Crystal record: LaAuInGe2 (I-4m2)

This crystal was built from LaAuAgGe2 (I-4m2) by replacing Ag by In.

Method
We optimised the atoms and lattice with plane-wave r2SCAN in our DFT code, keeping the symmetry. For comparison we relaxed it with PBEsol (our DFT code).

Computing times, on virtual CPUs of a shared AMD EPYC server
Method | k-points | One run
r2SCAN (our DFT code) | 10×10×10 | 78 s on 1 CPU
PBEsol (our DFT code) | 10×10×10 | 50 s on 1 CPU
r2SCAN+D3(BJ)-ATM (our DFT code) | 10×10×10 | 60 s on 1 CPU
r2SCAN-L (VASP) | 10×10×10 | not given
HSE06 (our DFT code) | 8×8×8 | 75 s on 6 CPUs
HSE12 (our DFT code) | 8×8×8 | 2.3 min on 6 CPUs
One run is the wall time to compute the 5-atom cell from scratch, at fixed geometry with those k-points, plus any analysis of its bands, orbitals and charges, which differs between methods.

The plasma energy is the unscreened one, from the bands' slopes on the Fermi surface, which was sampled on a fine grid of its own, and not on the k-mesh. It is not the plasmon's energy, which is shifted by transitions between bands. Among metals that have been measured, Drude fits to optical data mostly come within 10% of such values for simple and noble metals. They are up to about 40% lower for transition metals and their compounds, and lower still for strongly correlated ones. The mean over directions is a root mean square, and can be far from the value in any one direction: here the values in the basal plane and along c differ by a factor of up to 1.6. Spin-orbit coupling can matter with Au: in tests on metals with 5d elements, it lowered the plasma energy by 5% typically and 17% at most. The resistivity is only the part that phonons cause in a perfect, ordered crystal, by the Boltzmann equation with harmonic phonons and no thermal expansion. In tests, half of 74 compounds measured 1.1 to 2 times r2SCAN's value, or 1.2 to 2.1 times PBEsol's, in part from their defects. A quarter measured more, carbides often several times as much, and a few about a third less than was computed. Spin-orbit coupling is left out, and can matter with Au: in tests with Ta, W, Re, Ir and Pt, leaving it out put the resistivity 4 to 36% low. The mean over directions is the inverse of the mean conductivity, and is near a polycrystal's value.

Structure
data_LaAuInGe2
_symmetry_space_group_name_H-M 'I-4m2'
_symmetry_Int_Tables_number 119
_cell_length_a 4.265
_cell_length_b 4.265
_cell_length_c 12.299
_cell_angle_alpha 90
_cell_angle_beta 90
_cell_angle_gamma 90
loop_
_atom_site_label
_atom_site_fract_x
_atom_site_fract_y
_atom_site_fract_z
Ge1 0 0 0.3954
In1 0 0.5 0.25
La1 0 0 0
Au1 0.5 0 0.25

Properties
Formation energy (eV/atom): r2SCAN gives −0.494, PBEsol gives −0.495
Volume per atom (Å³): r2SCAN gives 22.37, PBEsol gives 21.70
Resistivity from phonons at 300 K (mean over directions), in μΩ cm: PBEsol gives 35.8
Drude plasma energy (mean over directions), in eV: r2SCAN gives 4.94, PBEsol gives 4.82

It has no band gap in r2SCAN. It has none in HSE06 or HSE12 either.

Stability
At 0 K, r2SCAN finds an imaginary vibration in a supercell of 135 atoms, which may only come from too few k-points, though PBEsol finds no imaginary vibration in a supercell of 135 atoms.